Relaxed structures: ScCo2

In ScCo2, the spins of the Co atoms were started parallel, alternating in sign from one plane of Co to the next, or absent. The atoms, the lattice and the sizes of the moments relaxed in each state.

ScCo2 (Fd-3m), spins ferromagnetic, relaxed in PBEsol (GPAW):
{"group": "Fd-3m", "origin": 2, "cell": {"a": 6.789}, "sites": [["Co", "16c", 0, 0, 0], ["Sc", "8b", 0.125, 0.125, 0.625]]}

ScCo2 (Fd-3m), no spin, relaxed in PBEsol (GPAW):
{"group": "Fd-3m", "origin": 2, "cell": {"a": 6.754}, "sites": [["Co", "16c", 0, 0, 0], ["Sc", "8b", 0.125, 0.125, 0.625]]}
